Relaxed structures: Ba3Pd3Cu

Films of Ba3Pd3Cu were cut with (001) or (110) faces. Each has the bulk's composition, and bare surfaces. Indices refer to the conventional cell of the ordered crystal (C2/m). The in-plane lattice was held at the bulk's, and all atoms relaxed.

The (001) surface of Ba3Pd3Cu (C2/m), 14.9 Å film, relaxed in r2SCAN:
14
Lattice="4.4391 0 0 -2.2195 5.8872 0 0 0 25.5782" pbc="T T F"
Ba 0 1.325 6.328
Pd 0 4.943 6.714
Ba 2.22 4.161 8.801
Pd 2.22 0.766 8.858
Cu 0 5.198 11.031
Ba 0 1.763 11.143
Pd 2.22 4.802 12.211
Pd 2.22 0.405 13.367
Ba 0 3.444 14.435
Cu 0 0.009 14.547
Pd 2.22 4.441 16.72
Ba 2.22 1.046 16.777
Pd 0 0.264 18.864
Ba 0 3.882 19.25
